Crystal record: Nd2Fe14Ga3C2 (C2/m)

The starting structure is Materials Project mp-1220755.

Method
VASP relaxed the atoms and the lattice in PBE, with PBE PAW potentials (C, Fe_pv, Ga_d, Nd_3), a 520 eV cutoff, Gaussian smearing of 0.1 eV and 4×4×4 k-points along the computed cell's own vectors. The spins are collinear and spin–orbit coupling is left out, so no moment has an orbital part. An atom's moment is the part within a sphere round it, so the atoms' moments needn't add up to the cell's. In a test, such moments on V to Ni lay typically 0.2 to 0.4 μB from measured ordered moments. In a test, a search of spin orders like the one below ended with antiparallel spins for three in four known antiferromagnets, and with parallel ones for seven in eight ferromagnets.

Computing times, on virtual CPUs of a shared server
Method | k-points | Work | Runs | Total CPU time
PBE (VASP) | 4×4×4 | 1 cell of 21 atoms, relaxed | 5 | 48 h
A total includes any relaxation, mostly from another method's geometry, and further runs for band edges, spin states, other properties or references, whose cells and meshes can differ.

The 4f electrons of Nd are frozen in the core, as in Nd³⁺, so no computed moment includes theirs. By Hund's rules the free ion has 3.27 μB, from spin and orbit together, and a crystal's field can lower that. The PBE formation energy is against the pure elements, each relaxed by the same method, and has no fitted corrections. In a test on known compounds, such values lay typically 0.05 eV per atom from measured enthalpies, and over 0.18 in one case of ten. It doesn't show whether the crystal is stable against other compounds.

Results
Net spin moment of the 21-atom cell, without the 4f electrons of Nd: PBE gives 26.09 μB
Formation energy: PBE gives −0.105 eV/atom
Volume: PBE gives 13.11 Å³ per atom

In PBE the state given has parallel spins, and no gap or one of under 0.1 eV. Its spins started with sizes of 3 μB on Fe. The crystal was first relaxed from a start with parallel spins, and one other pattern of signs was then tried at that geometry. The first state is the one given. The other had antiparallel spins that cancel, and lay 83 meV per atom of Fe above it. An order that wasn't tried may lie lower. The relaxation kept the symmetry of the atoms and their starting spins. Any distortions of under 0.02 Å were then averaged out.

Structure
The crystal is monoclinic, C2/m (No. 12), with a = 9.787 Å, b = 8.719 Å, c = 6.521 Å, β = 98.2°. These and the sites are of the conventional cell, and the computed one has 21 atoms.

Element | Site | Position | Spin moment in PBE, without the 4f electrons of Nd (μB)
C | 4f | 1/4, 1/4, 1/2 | −0.14
Fe | 4i | 0.0924, 0, 0.9056 | 2.47
Fe | 4i | 0.3417, 0, 0.1542 | 2.36
Fe | 8j | 0.4010, 0.2536, 0.3431 | 1.82
Fe | 4g | 0, 0.2787, 0 | 2.31
Fe | 8j | 0.1445, 0.1416, 0.2881 | 1.62
Ga | 2c | 0, 0, 1/2 | −0.11
Ga | 4e | 1/4, 1/4, 0 | −0.13
Nd | 4i | 0.6477, 0, 0.3317 | −0.18